Computed properties of Rb2K3NaO2Te (Pmm2)

Rb2K3NaO2Te was modelled from Rb5AgO2Te (P4/mmm) by replacing 60% of the Rb by K in an ordered pattern, then replacing Ag by Na.

How was it computed?
The geometry is from r2SCAN (our DFT code, 500 eV cutoff) under symmetry constraints. Single-point runs followed with the hybrid HSE06 (VASP). Values from PBEsol (our DFT code) follow a separate relaxation.

Computing times, on virtual CPUs of a shared AMD EPYC server
Method | k-points | One run
r2SCAN (our DFT code) | 5×5×3 | 60 s on 1 CPU
PBEsol (our DFT code) | 5×5×3 | 34 s on 1 CPU
r2SCAN+D4 (our DFT code) | 5×5×3 | 60 s on 2 CPUs
SCAN+rVV10 (VASP) | 5×5×3 | not given
RS-DDH (VASP) | 3×3×2 | not given
HSE06 (VASP) | 3×3×2 | not given
One run is the wall time to compute the 9-atom cell from scratch, at fixed geometry with those k-points, plus any analysis of its bands, orbitals and charges, which differs between methods. One run of RS-DDH (VASP) leaves out the run for its permittivity. Semilocal runs correct the energies, forces and stresses of HSE06 (VASP) for a coarse k-mesh, and a single run's time leaves them out.

Spin-orbit coupling is left out of the properties listed below, though the crystal holds Te. The HSE06 k-mesh is coarse, which can put its gap about 0.05 eV off.

What does the calculation predict?
Property | Method and value
Band gap (eV) | r2SCAN gives 0.86, HSE06 gives 1.69, PBEsol gives 0.64
Formation energy (eV/atom) | r2SCAN gives −1.159, PBEsol gives −1.029
Volume per atom (Å³) | r2SCAN gives 33.04, PBEsol gives 32.23
Bulk modulus (GPa) | PBEsol gives 20

In r2SCAN the gap is direct; the valence edge is mainly O p. The hybrid RS-DDH in the program VASP disagrees on the band gap, giving 2.66 eV.

What is known of its stability?
At 0 K, r2SCAN finds no imaginary vibration at the zone centre.

Where are the atoms?
The crystal is orthorhombic (Pmm2). Its primitive cell in JSON:
{"lattice_angstrom": [[0.0, 5.4345, 0.0], [0.0, 0.0, 5.2876], [10.3483, 0.0, 0.0]], "species": ["O", "O", "Rb", "Rb", "K", "K", "K", "Na", "Te"], "fractional": [[0.0, 0.0, 0.2866], [0.0, 0.0, 0.7058], [0.0, 0.0, 0.0043], [0.5, 0.0, 0.7585], [0.0, 0.5, 0.2378], [0.0, 0.5, 0.7639], [0.5, 0.0, 0.2404], [0.0, 0.0, 0.4965], [0.5, 0.5, 0.0061]]}